LuIn2Al (P4/mmm)

LuIn2Al was modelled from LuIn2Ga (P4/mmm; itself made from LuIn3 by substitution) by replacing Ga by Al.

VASP relaxed the cell in PBEsol, with PBE PAW potentials (Al, In_d, Lu_3), a 500 eV cutoff, Gaussian smearing of 0.1 eV. A copy was also relaxed with the machine-learned potential PET-MAD-S 1.6 and PBE (GPAW).

Computing times, on virtual CPUs of a shared server
Method | k-points | One run
PBEsol (VASP) | 8×8×8 | not given
PBE (GPAW) | 8×8×8 | 2.2 min on 2 CPUs
revTPSS (VASP) | 8×8×8 | not given
PET-MAD-S 1.6 | n/a | under 1 s on 1 CPU
One run is the wall time to compute the 4-atom cell from scratch, at fixed geometry with those k-points, plus any analysis of its bands, orbitals and charges, which differs between methods.

The density of states is a broadened average over interpolated bands, and can be 20% or more from the value at the Fermi level itself. The Fermi velocity is from interpolated bands, which at times puts it 10 to 20% too low. A review of the runs doubts the density of states and mean Fermi velocity from PBEsol (VASP), PBE (GPAW) and revTPSS (VASP), as the k-mesh, or the interpolation on it, may be too coarse.

The crystal is tetragonal (P4/mmm). Its primitive cell in POSCAR format:
LuIn2Al
1.0
4.3943 0 0
0 0 -4.3943
0 4.4386 0
Al In Lu
1 2 1
Direct
0.5 0.5 0
0.5 0 0.5
0 0.5 0.5
0 0 0

At 0 K, PBEsol finds no imaginary vibration at the zone centre.

Property | Method and value
Formation energy (eV/atom) | PBEsol gives −0.362, PET-MAD-S 1.6 gives −0.394, PBE gives −0.305
Volume per atom (Å³) | PBEsol gives 21.43, PET-MAD-S 1.6 gives 21.64, PBE gives 22.36
Bulk modulus (GPa) | PBEsol gives 69, PET-MAD-S 1.6 gives 65
Density of states at E_F (states/eV per atom) | PBEsol gives 0.46, PBE gives 0.46
Shear modulus (GPa) | PBEsol gives 37, PET-MAD-S 1.6 gives 35
Debye temperature from elasticity (K) | PBEsol gives 251, PET-MAD-S 1.6 gives 246
Highest phonon at Γ (cm⁻¹) | PBEsol gives 214, PET-MAD-S 1.6 gives 204
Mean Fermi velocity (10⁵ m/s) | PBEsol gives 6.5, PBE gives 6.6

It has no band gap in PBEsol. With 11×11×10 k-points in place of 8×8×8, PBEsol gives a density of states at E_F of 0.42 states/eV per atom and a mean Fermi velocity of 7.7 × 10⁵ m/s.